Magnetic moments of Dy2FeGe3 (P63/mmc)

The starting structure is that of La2RhSi3 (P63/mmc), with La replaced by Dy, Rh replaced by Fe, and Si replaced by Ge.

Method
VASP relaxed the atoms and the lattice in PBE, with PBE PAW potentials (Fe_pv, Ge_d, Dy_3), a 520 eV cutoff, Gaussian smearing of 0.1 eV and 4×4×3 k-points along the computed cell's own vectors. The spins are collinear and spin–orbit coupling is left out, so no moment has an orbital part. An atom's moment is the part within a sphere round it, so the atoms' moments needn't add up to the cell's. In a test, such moments on V to Ni lay typically 0.2 to 0.4 μB from measured ordered moments. In a test, a search of spin orders like the one below ended with antiparallel spins for three in four known antiferromagnets, and with parallel ones for seven in eight ferromagnets.

Computing times, on virtual CPUs of a shared server
Method | k-points | Work | Runs | Total CPU time
PBE (VASP) | 4×4×3 | 1 cell of 24 atoms, relaxed | 10 | 8.2 h
A total includes any relaxation, mostly from another method's geometry, and further runs for band edges, spin states, other properties or references, whose cells and meshes can differ.

The 4f electrons of Dy are frozen in the core, as in Dy³⁺, so no computed moment includes theirs. By Hund's rules the free ion has 10 μB, from spin and orbit together, and a crystal's field can lower that. The PBE formation energy is against the pure elements, each relaxed by the same method, and has no fitted corrections. In a test on known compounds, such values lay typically 0.05 eV per atom from measured enthalpies, and over 0.18 in one case of ten. It doesn't show whether the crystal is stable against other compounds.

Structure
The crystal is hexagonal (P63/mmc). Its 24-atom cell in JSON:
{"lattice_angstrom": [[8.3636, 0.0, 0.0], [-4.1818, 7.2431, 0.0], [0.0, 0.0, 7.8039]], "species": ["Fe", "Fe", "Fe", "Fe", "Ge", "Ge", "Ge", "Ge", "Ge", "Ge", "Ge", "Ge", "Ge", "Ge", "Ge", "Ge", "Dy", "Dy", "Dy", "Dy", "Dy", "Dy", "Dy", "Dy"], "fractional": [[0.6667, 0.3333, 0.9181], [0.3333, 0.6667, 0.0819], [0.3333, 0.6667, 0.4181], [0.6667, 0.3333, 0.5819], [0.8254, 0.6509, 0.9937], [0.3491, 0.1746, 0.9937], [0.8254, 0.1746, 0.9937], [0.1746, 0.3491, 0.0063], [0.6509, 0.8254, 0.0063], [0.1746, 0.8254, 0.0063], [0.1746, 0.3491, 0.4937], [0.6509, 0.8254, 0.4937], [0.1746, 0.8254, 0.4937], [0.8254, 0.6509, 0.5063], [0.3491, 0.1746, 0.5063], [0.8254, 0.1746, 0.5063], [0.0, 0.0, 0.75], [0.0, 0.0, 0.25], [0.4863, 0.9726, 0.75], [0.0274, 0.5137, 0.75], [0.4863, 0.5137, 0.75], [0.5137, 0.0274, 0.25], [0.9726, 0.4863, 0.25], [0.5137, 0.4863, 0.25]]}

Spin moments in μB, without the 4f electrons of Dy, in the same order of atoms:
PBE: 1.77 1.77 1.77 1.77 −0.01 −0.01 −0.01 −0.01 −0.01 −0.01 −0.01 −0.01 −0.01 −0.01 −0.01 −0.01 0.08 0.08 −0.10 −0.10 −0.10 −0.10 −0.10 −0.10

Results
Net spin moment of the 24-atom cell, without the 4f electrons of Dy: PBE gives 6.35 μB
Formation energy: PBE gives −0.594 eV/atom
Volume: PBE gives 19.70 Å³ per atom

In PBE the state given has parallel spins, and no gap or one of under 0.1 eV. Its spins started with sizes of 3 μB on Fe. The crystal was first relaxed from a start with parallel spins, and two other patterns of signs were then tried at that geometry. The first state is the one given. The nearest other had antiparallel spins that cancel, and lay 18 meV per atom of Fe above it. An order that wasn't tried may lie lower. The relaxation kept the symmetry of the atoms and their starting spins. Any distortions of under 0.02 Å were then averaged out.